Relaxed structures: Zr2SnPtS8

Biaxial strain was applied to Zr2SnPtS8 in the (100) plane. Positive strain is tensile. Indices refer to the conventional cell of the ordered crystal (C2/m). The atoms and the rest of the lattice relaxed, so that the only stress is the imposed one.

Zr2SnPtS8 (C2/m), -1.2% biaxial strain in the (100) plane, relaxed in PBE:
{"group": "C2/m", "cell": {"a": 12.332, "b": 7.282, "c": 7.257, "beta": 122.29}, "sites": [["Pt", "2d", 0, 0.5, 0.5], ["S", "4i", 0.2352, 0.5, 0.7376], ["S", "4i", 0.2419, 0, 0.7361], ["S", "8j", 0.0014, 0.2667, 0.7389], ["Sn", "2b", 0, 0.5, 0], ["Zr", "4f", 0.25, 0.25, 0.5]]}

Zr2SnPtS8 (C2/m), +1.2% biaxial strain in the (100) plane, relaxed in PBE:
{"group": "C2/m", "cell": {"a": 12.227, "b": 7.459, "c": 7.433, "beta": 123.56}, "sites": [["Pt", "2d", 0, 0.5, 0.5], ["S", "4i", 0.2383, 0, 0.7244], ["S", "4i", 0.2408, 0.5, 0.7338], ["S", "8j", 0.006, 0.275, 0.742], ["Sn", "2b", 0, 0.5, 0], ["Zr", "4f", 0.25, 0.25, 0.5]]}

Zr2SnPtS8 (C2/m), +2.4% biaxial strain in the (100) plane, relaxed in PBE:
{"group": "C2/m", "cell": {"a": 12.171, "b": 7.547, "c": 7.521, "beta": 124.21}, "sites": [["Pt", "2d", 0, 0.5, 0.5], ["S", "4i", 0.2366, 0, 0.7189], ["S", "4i", 0.2437, 0.5, 0.7321], ["S", "8j", 0.0083, 0.2789, 0.7435], ["Sn", "2b", 0, 0.5, 0], ["Zr", "4f", 0.25, 0.25, 0.5]]}

Zr2SnPtS8 (C2/m), +2.4% biaxial strain in the (100) plane, other dimensions held, relaxed in PBE:
{"group": "C2/m", "cell": {"a": 12.368, "b": 7.547, "c": 7.521, "beta": 123.54}, "sites": [["Pt", "2d", 0, 0.5, 0.5], ["S", "4i", 0.2384, 0.5, 0.7276], ["S", "4i", 0.2401, 0, 0.7225], ["S", "8j", 0.0039, 0.2785, 0.7392], ["Sn", "2b", 0, 0.5, 0], ["Zr", "4f", 0.25, 0.25, 0.5]]}
